Relaxed structures: MoN

One point defect at a time was put into MoN: N vacancy; B interstitial. The perfect cell has 32 atoms. Its lattice was held, and the atoms relaxed.

A neutral B interstitial in MoN (P63/mmc), 32-atom cell, relaxed in PBEsol:
{"group": "P3m1", "cell": {"a": 5.665, "c": 11.297}, "sites": [["B", "1a", 0, 0, 0.34], ["Mo", "1b", "1/3", "2/3", 0.2484], ["Mo", "1b", "1/3", "2/3", 0.5004], ["Mo", "1b", "1/3", "2/3", 0.7509], ["Mo", "1b", "1/3", "2/3", 0.9975], ["Mo", "3d", 0.3302, 0.1651, 0.751], ["Mo", "3d", 0.3334, 0.1667, 0.9967], ["Mo", "3d", 0.3454, 0.1727, 0.2397], ["Mo", "3d", 0.3704, 0.1852, 0.5065], ["N", "1a", 0, 0, 0.1225], ["N", "1a", 0, 0, 0.4589], ["N", "1c", "2/3", "1/3", 0.6363], ["N", "1c", "2/3", "1/3", 0.8706], ["N", "3d", 0.0077, 0.5039, 0.1209], ["N", "3d", 0.1662, 0.3324, 0.8697], ["N", "3d", 0.1701, 0.3403, 0.6303], ["N", "3d", 0.5018, 0.0036, 0.3671]]}
